Computed properties of Zr5C2N3 (R-3m)

This crystal was built from Nb5C2N3 (R-3m; itself made from NbN by substitution) by replacing Nb by Zr.

How was it computed?
The geometry is from PBE (420 eV cutoff) under symmetry constraints. Values from the machine-learned potential PET-OMat-S follow a separate relaxation.

Computing times, on virtual CPUs of a shared Intel Xeon (Granite Rapids) server
Method | k-points | One run
PBE | 11×11×11 | 2.3 min on 1 CPU
PET-OMat-S | n/a | under 1 s on 1 CPU
One run is the wall time to compute the 10-atom cell from scratch, at fixed geometry with those k-points, plus any analysis of its bands, orbitals and charges, which differs between methods.

The density of states is a broadened average over interpolated bands, and can be 20% or more from the value at the Fermi level itself. In a related crystal, the density of states at E_F still moved on a denser k-mesh. The formation energy's elemental references include diamond-cubic C.

Where are the atoms?
The crystal is trigonal (R-3m). Its primitive cell in JSON:
{"lattice_angstrom": [[-3.2844, 0.0, 0.0], [-1.6422, 0.0, 2.8444], [0.0, 13.398, -1.8962]], "species": ["C", "C", "N", "N", "N", "Zr", "Zr", "Zr", "Zr", "Zr"], "fractional": [[0.5999, 0.8003, 0.2004], [0.4001, 0.1997, 0.7996], [0.0, 0.0, 0.0], [0.1987, 0.6026, 0.4039], [0.8013, 0.3974, 0.5961], [0.2993, 0.4015, 0.1022], [0.9001, 0.1999, 0.2998], [0.5, 0.0, 0.5], [0.0999, 0.8001, 0.7002], [0.7007, 0.5985, 0.8978]]}

What does the calculation predict?
Method | Formation energy (eV/atom) | Volume per atom (Å³) | Bulk modulus (GPa) | Density of states at E_F (states/eV per atom)
PBE | −1.448 | 12.52 | n/a | 0.25
PET-OMat-S | −1.498 | 12.53 | 229 | n/a

It has no band gap in PBE, and the states at the Fermi level are mainly Zr d.

What is known of its stability?
At 0 K, PET-OMat-S finds no imaginary vibration in a supercell of 40 atoms.